Relaxed structures: LuCrO4

One point defect at a time was put into LuCrO4: O vacancy; Cr vacancy; Lu vacancy. The perfect cell has 36 atoms. Its lattice was held, and the atoms relaxed.

LuCrO4 (I41/amd), spin-polarized, relaxed in r2SCAN:
{"group": "I4_1/amd", "origin": 2, "cell": {"a": 7.002, "c": 6.169}, "sites": [["Cr", "4b", 0, 0.25, 0.375], ["Lu", "4a", 0, 0.25, 0.875], ["O", "16h", 0, 0.064, 0.1999]]}

A neutral O vacancy in LuCrO4 (I41/amd), 36-atom cell, spin-polarized, relaxed in r2SCAN:
35
Lattice="0 7.0016 0 7.0016 0 0 -3.5008 3.5008 -9.2539" pbc="T T T"
Cr 0 7.051 -9.131
O -1.279 3.521 -8.867
O 1.279 3.521 -8.867
O -1.348 6.946 -8.082
O 1.348 6.946 -8.082
Cr 0 3.515 -7.714
Lu 3.501 7.045 -7.673
O 3.501 4.855 -7.261
O 3.501 9.24 -7.306
O 0 9.19 -6.666
O 0 4.804 -6.627
Cr 3.501 3.535 -6.221
Lu 0 6.999 -6.145
O 2.192 7.149 -5.617
O 4.81 7.149 -5.617
O 2.194 3.506 -5.119
O 4.807 3.506 -5.119
Lu 0 3.473 -4.651
Cr 3.501 7.158 -4.562
O 0 5.672 -4.169
O 0 8.294 -4.151
O 3.501 5.752 -3.595
O 3.501 1.343 -3.278
Lu 3.501 3.574 -3.231
Cr 0 6.975 -3.09
O 1.31 3.449 -2.626
O 5.692 3.449 -2.626
O 1.3 6.959 -2.01
O 5.702 6.959 -2.01
Cr 0 3.477 -1.56
Lu 3.501 6.754 -1.54
O 3.501 4.616 -1.267
O 0 2.183 -0.49
O 0 4.784 -0.488
Lu 0 6.995 -0.024

A neutral O vacancy in LuCrO4 (I41/amd), 36-atom cell, spin-polarized, relaxed in PBEsol:
35
Lattice="0 6.9865 0 6.9865 0 0 -3.4932 3.4932 -9.1984" pbc="T T T"
Cr 0 7.103 -9.056
O -1.28 3.507 -8.808
O 1.28 3.507 -8.808
O -1.347 6.908 -8.034
O 1.347 6.908 -8.034
Cr 0 3.503 -7.671
Lu 3.493 7.025 -7.628
O 3.493 9.22 -7.273
O 3.493 4.834 -7.232
O 0 4.777 -6.564
O 0 9.169 -6.609
Cr 3.493 3.523 -6.182
Lu 0 6.974 -6.1
O 2.191 7.131 -5.604
O 4.795 7.131 -5.604
O 2.19 3.5 -5.089
O 4.796 3.5 -5.089
Lu 0 3.462 -4.619
Cr 3.493 7.141 -4.537
O 0 5.659 -4.147
O 0 8.271 -4.135
O 3.493 5.739 -3.575
O 3.493 1.339 -3.26
Lu 3.493 3.562 -3.208
Cr 0 6.96 -3.067
O 1.307 3.442 -2.626
O 5.679 3.442 -2.626
O 1.3 6.951 -1.983
O 5.687 6.951 -1.983
Cr 0 3.471 -1.552
Lu 3.493 6.755 -1.532
O 3.493 4.624 -1.276
O 0 2.182 -0.477
O 0 4.776 -0.477
Lu 0 6.983 -0.027

A neutral Cr vacancy in LuCrO4 (I41/amd), 36-atom cell, spin-polarized, relaxed in r2SCAN:
{"group": "I-4m2", "cell": {"a": 7.002, "c": 18.508}, "sites": [["Cr", "2d", 0, 0.5, 0.75], ["Cr", "4e", 0, 0, 0.1681], ["Cr", "4f", 0, 0.5, 0.0825], ["Lu", "2a", 0, 0, 0], ["Lu", "2c", 0, 0.5, 0.25], ["Lu", "4e", 0, 0, 0.3732], ["Lu", "4f", 0, 0.5, 0.5838], ["O", "8i", 0, 0.1826, 0.8886], ["O", "8i", 0, 0.1883, 0.2197], ["O", "8i", 0, 0.2177, 0.5549], ["O", "8i", 0, 0.3075, 0.03], ["O", "8i", 0, 0.3131, 0.6961], ["O", "8i", 0, 0.3194, 0.3571]]}

A neutral Cr vacancy in LuCrO4 (I41/amd), 36-atom cell, spin-polarized, relaxed in PBEsol:
{"group": "I-4m2", "cell": {"a": 6.986, "c": 18.397}, "sites": [["Cr", "2b", 0, 0, 0.5], ["Cr", "4e", 0, 0, 0.1676], ["Cr", "4f", 0, 0.5, 0.5824], ["Lu", "2a", 0, 0, 0], ["Lu", "2d", 0, 0.5, 0.75], ["Lu", "4e", 0, 0, 0.3373], ["Lu", "4f", 0, 0.5, 0.1333], ["O", "8i", 0, 0.1821, 0.1086], ["O", "8i", 0, 0.1878, 0.4456], ["O", "8i", 0, 0.1917, 0.7806], ["O", "8i", 0, 0.2756, 0.2998], ["O", "8i", 0, 0.3085, 0.9687], ["O", "8i", 0, 0.3178, 0.6403]]}

A neutral Lu vacancy in LuCrO4 (I41/amd), 36-atom cell, spin-polarized, relaxed in r2SCAN:
{"group": "I-4m2", "cell": {"a": 7.002, "c": 18.508}, "sites": [["Cr", "2a", 0, 0, 0], ["Cr", "2c", 0, 0.5, 0.25], ["Cr", "4e", 0, 0, 0.3328], ["Cr", "4f", 0, 0.5, 0.5829], ["Lu", "2b", 0, 0, 0.5], ["Lu", "4e", 0, 0, 0.1661], ["Lu", "4f", 0, 0.5, 0.0857], ["O", "8i", 0, 0.1796, 0.7212], ["O", "8i", 0, 0.1842, 0.3915], ["O", "8i", 0, 0.1875, 0.0586], ["O", "8i", 0, 0.3095, 0.8677], ["O", "8i", 0, 0.3126, 0.1906], ["O", "8i", 0, 0.3144, 0.5255]]}

A neutral Lu vacancy in LuCrO4 (I41/amd), 36-atom cell, spin-polarized, relaxed in PBEsol:
{"group": "I-4m2", "cell": {"a": 6.986, "c": 18.397}, "sites": [["Cr", "2a", 0, 0, 0], ["Cr", "2c", 0, 0.5, 0.25], ["Cr", "4e", 0, 0, 0.3324], ["Cr", "4f", 0, 0.5, 0.5833], ["Lu", "2b", 0, 0, 0.5], ["Lu", "4e", 0, 0, 0.1674], ["Lu", "4f", 0, 0.5, 0.084], ["O", "8i", 0, 0.1802, 0.7226], ["O", "8i", 0, 0.1857, 0.3913], ["O", "8i", 0, 0.1862, 0.0584], ["O", "8i", 0, 0.3062, 0.8677], ["O", "8i", 0, 0.3139, 0.1908], ["O", "8i", 0, 0.3146, 0.5242]]}
